Relaxed structures: SnTaVS6

Sheets with different numbers of (001) layers were taken from layered SnTaVS6, stacked as in the bulk. Indices refer to the conventional cell of the ordered crystal (Cm). Each sheet stands free in vacuum, and its atoms and in-plane lattice relaxed.

SnTaVS6 (Cm), spin-polarized, relaxed in r2SCAN+D3(BJ) (VASP):
{"group": "Cm", "cell": {"a": 18.472, "b": 3.478, "c": 5.784, "beta": 91.31}, "sites": [["S", "2a", 0.0551, 0.5, 0.2494], ["S", "2a", 0.1127, 0, 0.7457], ["S", "2a", 0.2139, 0, 0.2427], ["S", "2a", 0.2697, 0.5, 0.76], ["S", "2a", 0.3974, 0.5, 0.2431], ["S", "2a", 0.4488, 0, 0.7552], ["Sn", "2a", 0.3283, 0, 0.0144], ["Ta", "2a", 0.0122, 0, 0.9822], ["V", "2a", 0.162, 0.5, 0.0072]]}

SnTaVS6 (Cm), spin-polarized, relaxed in rev-vdW-DF2 (VASP):
{"group": "Cm", "cell": {"a": 18.376, "b": 3.43, "c": 5.701, "beta": 90.53}, "sites": [["S", "2a", 0.0478, 0.5, 0.7531], ["S", "2a", 0.1016, 0, 0.258], ["S", "2a", 0.2351, 0, 0.7492], ["S", "2a", 0.2902, 0.5, 0.2392], ["S", "2a", 0.386, 0.5, 0.7342], ["S", "2a", 0.4416, 0, 0.2653], ["Sn", "2a", 0.1695, 0.5, 0.011], ["Ta", "2a", 0.4872, 0.5, 0.9988], ["V", "2a", 0.3409, 0, 0.9912]]}

A sheet of SnTaVS6 (Cm), 1 layer, spin-polarized, relaxed in r2SCAN+D3(BJ) (VASP):
9
Lattice="9.3988 -0.0166 0 -0.6384 3.4215 0 0 0 16.0269" pbc="T T F"
S 2.088 0.39 6.533
S 8.167 1.524 6.584
S 4.616 2.632 6.64
Ta 0.222 0.041 7.886
Sn 5.959 1.112 8.125
V 2.63 2.261 8.055
S 3.845 0.717 9.437
S 0.639 1.89 9.434
S 6.875 3.053 9.433

A sheet of SnTaVS6 (Cm), 1 layer, spin-polarized, relaxed in rev-vdW-DF2 (VASP):
9
Lattice="9.3172 -0.0072 0 -0.6296 3.374 0 0 0 16.0269" pbc="T T F"
S 2.044 0.381 6.483
S 8.103 1.512 6.596
S 4.472 2.58 6.601
Ta 0.227 0.042 7.978
V 2.566 2.225 7.96
Sn 5.948 1.11 8.113
S 3.779 0.705 9.397
S 0.737 1.883 9.5
S 6.874 3.028 9.5

A sheet of SnTaVS6 (Cm), 2 layers, spin-polarized, relaxed in r2SCAN+D3(BJ) (VASP):
18
Lattice="9.398 -0.0158 0 -0.6381 3.4198 0 0 0 21.7252" pbc="T T F"
S 2.178 0.406 6.475
S 8.267 1.543 6.529
S 4.706 2.647 6.574
Ta 0.32 0.06 7.841
Sn 6.06 1.131 8.045
V 2.72 2.277 8.002
S 3.947 0.737 9.365
S 0.739 1.907 9.386
S 6.967 3.069 9.366
S 2.042 0.381 12.298
S 8.135 1.518 12.352
S 4.573 2.623 12.389
Ta 0.179 0.033 13.656
V 2.586 2.252 13.805
Sn 5.911 1.103 13.877
S 3.803 0.71 15.191
S 0.605 1.882 15.204
S 6.827 3.043 15.186

A sheet of SnTaVS6 (Cm), 2 layers, spin-polarized, relaxed in rev-vdW-DF2 (VASP):
18
Lattice="9.329 -0.0043 0 -0.6293 3.3727 0 0 0 21.7252" pbc="T T F"
S 2.056 0.384 6.482
S 8.137 1.518 6.576
S 4.471 2.579 6.582
Ta 0.235 0.044 7.978
V 2.565 2.224 7.972
Sn 5.975 1.115 8.06
S 3.806 0.71 9.378
S 0.743 1.884 9.502
S 6.887 3.03 9.472
S 2.085 0.389 12.199
S 8.173 1.525 12.323
S 4.506 2.586 12.299
Ta 0.276 0.051 13.71
V 2.612 2.232 13.652
Sn 5.995 1.119 13.822
S 3.827 0.714 15.097
S 0.8 1.894 15.228
S 6.929 3.038 15.209
